Monoclinic Pd3PtNi8 from first principles

This crystal was built from Fe3PtNi8 (C2/m; itself made from Ni3Fe by substitution) by replacing Fe by Pd.

PBEsol: plane-wave DFT, gave the structure
MACE-MPA-0: machine-learned potential, relaxed for itself
r2SCAN: meta-GGA DFT, at the PBEsol geometry

Computing times, on virtual CPUs of a shared Intel Xeon (Granite Rapids) server
Method | k-points | One run
PBEsol | 7×7×5 | 1.9 min on 12 CPUs
r2SCAN | 7×7×5 | 4.5 min on 6 CPUs
MACE-MPA-0 | n/a | under 1 s on 1 CPU
One run is the wall time to compute the 12-atom cell from scratch, at fixed geometry with those k-points, plus any analysis of its bands, orbitals and charges, which differs between methods.

The density of states is a broadened average over interpolated bands, and can be 20% or more from the value at the Fermi level itself. Bulk Pd3PtNi8 was computed with parallel spins. At its relaxed geometry under PBEsol, one antiparallel start ends about 55 meV per magnetic atom higher, and no other order was tried.

The crystal is monoclinic (C2/m). Its primitive cell in POSCAR format:
Pd3PtNi8
1.0
4.4079 -2.5926 0.0536
4.4079 2.5926 0.0536
0.0754 0 6.2831
Pd Ni Pt
3 8 1
Direct
0 0 0
0.3286 0.3286 0.6599
0.6714 0.6714 0.3401
0 0.5 0
0.8323 0.8323 0.6677
0.5 0 0
0.3272 0.8346 0.6622
0.1677 0.1677 0.3323
0.8346 0.3272 0.6622
0.6728 0.1654 0.3378
0.1654 0.6728 0.3378
0.5 0.5 0

Formation energy (eV/atom): PBEsol gives 0.024, MACE-MPA-0 gives 0.020
Spin moment per atom (μB): PBEsol gives 0.55, r2SCAN gives 0.65
Volume per atom (Å³): PBEsol gives 11.97, MACE-MPA-0 gives 12.56
Bulk modulus (GPa): MACE-MPA-0 gives 195
Density of states within 0.4 eV of E_F (states/eV per atom): PBEsol gives 1.50, r2SCAN gives 1.09

It has no band gap in PBEsol, and the states at the Fermi level are mainly Ni d.

At 0 K, MACE-MPA-0 finds no imaginary vibration in a supercell of 48 atoms. In PBEsol it is unstable against its elements.